Relaxed structures: W2Mo

Films of W2Mo with (10-10) faces were cut to different thicknesses. Each has the bulk's composition, and bare surfaces. Indices refer to the conventional cell of the ordered crystal (P-3m1). On the cubic axes of the simpler crystal in which Mo and W aren't told apart, (10-10) is of the type {211}. The in-plane lattice was held at the bulk's, and all atoms relaxed.

W2Mo (P-3m1), relaxed in LDA (VASP):
{"group": "P-3m1", "cell": {"a": 4.434, "c": 2.713}, "sites": [["Mo", "1b", 0, 0, 0.5], ["W", "2d", "1/3", "2/3", 0.8314]]}

The (10-10) surface of W2Mo (P-3m1), 3.8 Å film, relaxed in LDA (VASP):
3
Lattice="4.4339 0 0 0 2.7133 0 0 0 15.5599" pbc="T T F"
W 0 0.384 6.665
Mo 2.217 1.357 7.78
W 0 2.33 8.895

The (10-10) surface of W2Mo (P-3m1), 7.7 Å film, relaxed in LDA (VASP):
6
Lattice="4.4339 0 0 0 2.7133 0 0 0 19.3998" pbc="T T F"
W 0 0.4 6.676
Mo 2.217 1.328 7.737
W 0 2.278 9.067
W 2.217 0.435 10.333
Mo 0 1.385 11.662
W 2.217 2.313 12.724

The (10-10) surface of W2Mo (P-3m1), 11.5 Å film, relaxed in LDA (VASP):
9
Lattice="4.4339 0 0 0 2.7133 0 0 0 23.2397" pbc="T T F"
W 0 0.411 6.673
Mo 2.217 1.323 7.757
W 0 2.285 9.057
W 2.217 0.476 10.329
Mo 0 1.357 11.62
W 2.217 2.237 12.91
W 0 0.428 14.183
Mo 2.217 1.39 15.483
W 0 2.302 16.567

The (10-10) surface of W2Mo (P-3m1), 15.4 Å film, relaxed in LDA (VASP):
12
Lattice="4.4339 0 0 0 2.7133 0 0 0 27.0796" pbc="T T F"
W 0 0.392 6.683
Mo 2.217 1.32 7.749
W 0 2.281 9.063
W 2.217 0.466 10.326
Mo 0 1.36 11.641
W 2.217 2.244 12.898
W 0 0.469 14.182
Mo 2.217 1.353 15.439
W 0 2.247 16.753
W 2.217 0.432 18.017
Mo 0 1.393 19.331
W 2.217 2.321 20.396
